Relaxed structures: V3Sn

A uniaxial stress strained V3Sn along [111]. Positive strain is tensile. The atoms and the rest of the lattice relaxed, so that the only stress is the imposed one.

V3Sn (Pm-3n), relaxed in BEEF-vdW (VASP):
{"group": "Pm-3n", "cell": {"a": 4.966}, "sites": [["Sn", "2a", 0, 0, 0], ["V", "6c", 0, 0.5, 0.25]]}

V3Sn (Pm-3n), relaxed in r2SCAN+SOC (our DFT code):
{"group": "Pm-3n", "cell": {"a": 4.935}, "sites": [["Sn", "2a", 0, 0, 0], ["V", "6c", 0, 0.5, 0.25]]}

V3Sn (Pm-3n), -1.2% uniaxial strain along [111], relaxed in r2SCAN (our DFT code):
{"group": "R-3c", "cell": {"a": 7.018, "c": 8.445}, "sites": [["Sn", "6b", 0, 0, 0], ["V", "18e", 0, 0.2532, 0.75]]}

V3Sn (Pm-3n), -1.2% uniaxial strain along [111], relaxed in PBEsol (our DFT code):
{"group": "R-3c", "cell": {"a": 6.972, "c": 8.386}, "sites": [["Sn", "6b", 0, 0, 0], ["V", "18e", 0, 0.2539, 0.75]]}

V3Sn (Pm-3n), -1.2% uniaxial strain along [111], relaxed in BEEF-vdW (VASP):
{"group": "R-3c", "cell": {"a": 7.066, "c": 8.499}, "sites": [["Sn", "6b", 0, 0, 0], ["V", "18e", 0, 0.254, 0.75]]}

V3Sn (Pm-3n), -1.2% uniaxial strain along [111], relaxed in r2SCAN+SOC (our DFT code):
{"group": "R-3c", "cell": {"a": 7.017, "c": 8.445}, "sites": [["Sn", "6b", 0, 0, 0], ["V", "18e", 0, 0.2533, 0.75]]}

V3Sn (Pm-3n), -1.2% uniaxial strain along [111], relaxed in HSE06 (our DFT code):
{"group": "R-3c", "cell": {"a": 6.984, "c": 8.403}, "sites": [["Sn", "6b", 0, 0, 0], ["V", "18e", 0, 0.2534, 0.75]]}

V3Sn (Pm-3n), -2.4% uniaxial strain along [111], relaxed in r2SCAN (our DFT code):
{"group": "R-3c", "cell": {"a": 7.057, "c": 8.343}, "sites": [["Sn", "6b", 0, 0, 0], ["V", "18e", 0, 0.2562, 0.75]]}

V3Sn (Pm-3n), -2.4% uniaxial strain along [111], relaxed in PBEsol (our DFT code):
{"group": "R-3c", "cell": {"a": 7.009, "c": 8.284}, "sites": [["Sn", "6b", 0, 0, 0], ["V", "18e", 0, 0.2568, 0.75]]}

V3Sn (Pm-3n), -2.4% uniaxial strain along [111], relaxed in BEEF-vdW (VASP):
{"group": "R-3c", "cell": {"a": 7.104, "c": 8.395}, "sites": [["Sn", "6b", 0, 0, 0], ["V", "18e", 0, 0.2568, 0.75]]}

V3Sn (Pm-3n), -2.4% uniaxial strain along [111], relaxed in r2SCAN+SOC (our DFT code):
{"group": "R-3c", "cell": {"a": 7.056, "c": 8.342}, "sites": [["Sn", "6b", 0, 0, 0], ["V", "18e", 0, 0.2561, 0.75]]}

V3Sn (Pm-3n), -2.4% uniaxial strain along [111], relaxed in HSE06 (our DFT code):
{"group": "R-3c", "cell": {"a": 7.02, "c": 8.301}, "sites": [["Sn", "6b", 0, 0, 0], ["V", "18e", 0, 0.2557, 0.75]]}

V3Sn (Pm-3n), -3.6% uniaxial strain along [111], relaxed in r2SCAN (our DFT code):
{"group": "R-3c", "cell": {"a": 7.093, "c": 8.24}, "sites": [["Sn", "6b", 0, 0, 0], ["V", "18e", 0, 0.2586, 0.75]]}

V3Sn (Pm-3n), -3.6% uniaxial strain along [111], relaxed in PBEsol (our DFT code):
{"group": "R-3c", "cell": {"a": 7.044, "c": 8.182}, "sites": [["Sn", "6b", 0, 0, 0], ["V", "18e", 0, 0.2588, 0.75]]}

V3Sn (Pm-3n), -3.6% uniaxial strain along [111], relaxed in BEEF-vdW (VASP):
{"group": "R-3c", "cell": {"a": 7.14, "c": 8.292}, "sites": [["Sn", "6b", 0, 0, 0], ["V", "18e", 0, 0.2589, 0.75]]}

V3Sn (Pm-3n), -3.6% uniaxial strain along [111], relaxed in r2SCAN+SOC (our DFT code):
{"group": "R-3c", "cell": {"a": 7.092, "c": 8.239}, "sites": [["Sn", "6b", 0, 0, 0], ["V", "18e", 0, 0.2584, 0.75]]}

V3Sn (Pm-3n), -3.6% uniaxial strain along [111], relaxed in HSE06 (our DFT code):
{"group": "R-3c", "cell": {"a": 7.058, "c": 8.199}, "sites": [["Sn", "6b", 0, 0, 0], ["V", "18e", 0, 0.2579, 0.75]]}

V3Sn (Pm-3n), -3.6% uniaxial strain along [111], other dimensions held, relaxed in r2SCAN (our DFT code):
{"group": "R-3c", "cell": {"a": 6.979, "c": 8.24}, "sites": [["Sn", "6b", 0, 0, 0], ["V", "18e", 0, 0.2564, 0.75]]}

V3Sn (Pm-3n), -3.6% uniaxial strain along [111], other dimensions held, relaxed in PBEsol (our DFT code):
{"group": "R-3c", "cell": {"a": 6.93, "c": 8.182}, "sites": [["Sn", "6b", 0, 0, 0], ["V", "18e", 0, 0.2568, 0.75]]}

V3Sn (Pm-3n), -3.6% uniaxial strain along [111], other dimensions held, relaxed in BEEF-vdW (VASP):
{"group": "R-3c", "cell": {"a": 7.023, "c": 8.292}, "sites": [["Sn", "6b", 0, 0, 0], ["V", "18e", 0, 0.2568, 0.75]]}

V3Sn (Pm-3n), -3.6% uniaxial strain along [111], other dimensions held, relaxed in r2SCAN+SOC (our DFT code):
{"group": "R-3c", "cell": {"a": 6.979, "c": 8.239}, "sites": [["Sn", "6b", 0, 0, 0], ["V", "18e", 0, 0.2563, 0.75]]}

V3Sn (Pm-3n), -3.6% uniaxial strain along [111], other dimensions held, relaxed in HSE06 (our DFT code):
{"group": "R-3c", "cell": {"a": 6.944, "c": 8.199}, "sites": [["Sn", "6b", 0, 0, 0], ["V", "18e", 0, 0.2559, 0.75]]}
